Computed properties of LaCu2Zn2 (I4/mmm)

The starting structure is a calculated one from the Alexandria database (agm002919589).

Method
The DFT code relaxed the cell in r2SCAN, with the DFT code's soft PAW datasets, plane waves to 500 eV, Gaussian smearing of 0.1 eV. A copy was also relaxed with the hybrid HSE06, PBEsol and the machine-learned potential PET-OMAD-S.

Computing times, on virtual CPUs of a shared AMD EPYC server
Method | k-points | One run
r2SCAN | 9×9×9 | 43 s on 1 CPU
PBEsol | 9×9×9 | 21 s on 1 CPU
r2SCAN+D3(BJ) | 9×9×9 | 34 s on 1 CPU
HSE06 | 7×7×7 | 82 s on 4 CPUs
PET-OMAD-S | n/a | under 1 s on 1 CPU
One run is the wall time to compute the 5-atom cell from scratch, at fixed geometry with those k-points, plus any analysis of its bands, orbitals and charges, which differs between methods.

HSE06 tends to make a metal's bands too wide and its moments too large, so a GGA is often nearer to measurement. The density of states is a broadened average over interpolated bands, and can be 20% or more from the value at the Fermi level itself.

Structure
The crystal is tetragonal (I4/mmm). Its primitive cell in extended XYZ format, in Å:
5
Lattice="-2.9116 0 -2.9116 2.9116 0 -2.9116 -2.9116 -5.3379 0" pbc="T T T"
Cu 0 -1.24 -2.912
Cu -2.912 -4.098 -2.912
Zn -1.456 -2.669 -4.367
Zn -1.456 -2.669 -1.456
La 0 0 0

Stability
At 0 K, r2SCAN finds no imaginary vibration at the zone centre, though PET-OMAD-S finds almost no stiffness against one strain.

Properties
Formation energy (eV/atom): r2SCAN gives −0.242, HSE06 gives −0.238, PBEsol gives −0.212, PET-OMAD-S gives −0.144
Volume per atom (Å³): r2SCAN gives 18.10, HSE06 gives 18.81, PBEsol gives 17.58, PET-OMAD-S gives 17.62
Bulk modulus (GPa): HSE06 gives 72, PBEsol gives 87
Density of states at E_F (states/eV per atom): r2SCAN gives 0.66, HSE06 gives 0.52, PBEsol gives 0.66
Highest phonon at Γ (cm⁻¹): r2SCAN gives 185, HSE06 gives 176, PBEsol gives 203, PET-OMAD-S gives 193

It has no band gap in r2SCAN. It has none in HSE06 either.